MoFeIrSn (R3m)

This crystal was derived from MoMnIrGe (F-43m) by replacing Mn by Fe, then replacing Ge by Sn.

How was it computed?
PBEsol: plane-wave DFT (our DFT code), gave the structure
PET-OMat-S: machine-learned potential, relaxed for itself
r2SCAN: meta-GGA DFT (our DFT code), relaxed for itself

Computing times, on virtual CPUs of a shared AMD EPYC server
Method | k-points | One run
PBEsol (our DFT code) | 11×11×11 | 4 min on 1 CPU
r2SCAN (our DFT code) | 11×11×11 | 2.1 min on 2 CPUs
PET-OMat-S | n/a | under 1 s on 1 CPU
PBEsol+DMFT (w2dynamics) | 14×14×14 | not given
One run is the wall time to compute the 8-atom cell from scratch, at fixed geometry with those k-points, plus any analysis of its bands, orbitals and charges, which differs between methods. DMFT's k-points and times are for primitive cells, which can have fewer atoms, and one run covers its bands and all the iterations of its loop.

The relaxed crystal lies within 0.1 Å of the higher symmetry F-43m. In a test of crystals so near a higher symmetry, about one in twenty had stopped over 1 meV per atom short of its minimum. The density of states is a broadened average over interpolated bands, and can be 20% or more from the value at the Fermi level itself. Bulk MoFeIrSn was computed with one antiparallel order, which can lower its symmetry. At its relaxed geometry under PBEsol, the parallel order ends about 70 meV per magnetic atom higher, and no other order was tried.

Where are the atoms?
The crystal is trigonal (R3m). Its 8-atom cell in fractional coordinates:
a, b, c = 4.4, 4.4, 7.632 Å; α, β, γ = 90°, 73.25°, 120°
Fe 0.7516 0.8758 0.3726
Fe 0.7516 0.3758 0.8726
Sn 0.2497 0.6249 0.1254
Sn 0.2497 0.1249 0.6254
Mo 0.9999 0 0.0001
Mo 0.9999 0.5 0.5001
Ir 0.4987 0.2494 0.2519
Ir 0.4987 0.7494 0.7519

What does the calculation predict?
Method | Formation energy (eV/atom) | Volume per atom (Å³) | Bulk modulus (GPa) | Density of states within 0.4 eV of E_F (states/eV per atom)
PBEsol | 0.128 | 15.08 | n/a | 0.98
PET-OMat-S | 0.125 | 15.70 | 189 | n/a
r2SCAN | 0.083 | 15.47 | n/a | 0.63

It has no band gap in PBEsol, and the states at the Fermi level are mainly Mo d, Fe d and Ir d. r2SCAN-L in the program VASP has no result, as it failed a test of convergence. The hybrid HSE06 in our DFT code has no result, as its electronic state failed the program's own checks. Dynamical mean-field theory (PBEsol+DMFT in w2dynamics; U = 6.6 eV and J = 0.82 eV on Fe d; U = 3.2 eV and J = 0.53 eV on Mo d) describes the paramagnet at 600 K. Such results depend on U and J. The paramagnet is a metal whose quasiparticles are damped, so its mass enhancement is rough. It has a mass enhancement of 2.1 and unscreened d moments of up to 2.4 μB.

What is known of its stability?
At 0 K, PET-OMat-S finds no imaginary vibration in a supercell of 32 atoms. In PBEsol it is unstable against its elements.